Relaxed structures: Cd2HgTe3

Biaxial strain was applied to Cd2HgTe3 in the (001) plane. Positive strain is tensile. The atoms and the rest of the lattice relaxed, so that the only stress is the imposed one.

Cd2HgTe3 (I-4m2), relaxed in PBEsol (VASP):
{"group": "I-4m2", "cell": {"a": 4.611, "c": 19.398}, "sites": [["Cd", "4e", 0, 0, 0.3332], ["Hg", "2a", 0, 0, 0], ["Te", "2c", 0, 0.5, 0.25], ["Te", "4f", 0, 0.5, 0.5838]]}

Cd2HgTe3 (I-4m2), relaxed in WC (SIESTA):
{"group": "I-4m2", "cell": {"a": 4.576, "c": 19.443}, "sites": [["Cd", "4e", 0, 0, 0.333], ["Hg", "2a", 0, 0, 0], ["Te", "2c", 0, 0.5, 0.25], ["Te", "4f", 0, 0.5, 0.5834]]}

Cd2HgTe3 (I-4m2), -0.8% biaxial strain in the (001) plane, relaxed in PBEsol (VASP):
{"group": "I-4m2", "cell": {"a": 4.574, "c": 19.612}, "sites": [["Cd", "4e", 0, 0, 0.3332], ["Hg", "2a", 0, 0, 0], ["Te", "2c", 0, 0.5, 0.25], ["Te", "4f", 0, 0.5, 0.5838]]}

Cd2HgTe3 (I-4m2), -0.8% biaxial strain in the (001) plane, relaxed in r2SCAN (VASP):
{"group": "I-4m2", "cell": {"a": 4.615, "c": 19.827}, "sites": [["Cd", "4e", 0, 0, 0.3333], ["Hg", "2a", 0, 0, 0], ["Te", "2c", 0, 0.5, 0.25], ["Te", "4f", 0, 0.5, 0.5838]]}

Cd2HgTe3 (I-4m2), -1.6% biaxial strain in the (001) plane, relaxed in PBEsol (VASP):
{"group": "I-4m2", "cell": {"a": 4.537, "c": 19.823}, "sites": [["Cd", "4e", 0, 0, 0.3332], ["Hg", "2a", 0, 0, 0], ["Te", "2c", 0, 0.5, 0.25], ["Te", "4f", 0, 0.5, 0.5838]]}

Cd2HgTe3 (I-4m2), -1.6% biaxial strain in the (001) plane, relaxed in r2SCAN (VASP):
{"group": "I-4m2", "cell": {"a": 4.578, "c": 20.038}, "sites": [["Cd", "4e", 0, 0, 0.3333], ["Hg", "2a", 0, 0, 0], ["Te", "2c", 0, 0.5, 0.25], ["Te", "4f", 0, 0.5, 0.5837]]}

Cd2HgTe3 (I-4m2), -2.4% biaxial strain in the (001) plane, relaxed in PBEsol (VASP):
{"group": "I-4m2", "cell": {"a": 4.5, "c": 20.03}, "sites": [["Cd", "4e", 0, 0, 0.3332], ["Hg", "2a", 0, 0, 0], ["Te", "2c", 0, 0.5, 0.25], ["Te", "4f", 0, 0.5, 0.5838]]}

Cd2HgTe3 (I-4m2), -2.4% biaxial strain in the (001) plane, relaxed in r2SCAN (VASP):
{"group": "I-4m2", "cell": {"a": 4.541, "c": 20.246}, "sites": [["Cd", "4e", 0, 0, 0.3333], ["Hg", "2a", 0, 0, 0], ["Te", "2c", 0, 0.5, 0.25], ["Te", "4f", 0, 0.5, 0.5837]]}

Cd2HgTe3 (I-4m2), -2.4% biaxial strain in the (001) plane, relaxed in WC (SIESTA):
{"group": "I-4m2", "cell": {"a": 4.466, "c": 20.082}, "sites": [["Cd", "4e", 0, 0, 0.333], ["Hg", "2a", 0, 0, 0], ["Te", "2c", 0, 0.5, 0.25], ["Te", "4f", 0, 0.5, 0.5834]]}

Cd2HgTe3 (I-4m2), -2.4% biaxial strain in the (001) plane, other dimensions held, relaxed in PBEsol (VASP):
{"group": "I-4m2", "cell": {"a": 4.5, "c": 19.398}, "sites": [["Cd", "4e", 0, 0, 0.3332], ["Hg", "2a", 0, 0, 0], ["Te", "2c", 0, 0.5, 0.25], ["Te", "4f", 0, 0.5, 0.5839]]}

Cd2HgTe3 (I-4m2), -2.4% biaxial strain in the (001) plane, other dimensions held, relaxed in r2SCAN (VASP):
{"group": "I-4m2", "cell": {"a": 4.541, "c": 19.613}, "sites": [["Cd", "4e", 0, 0, 0.3333], ["Hg", "2a", 0, 0, 0], ["Te", "2c", 0, 0.5, 0.25], ["Te", "4f", 0, 0.5, 0.5838]]}
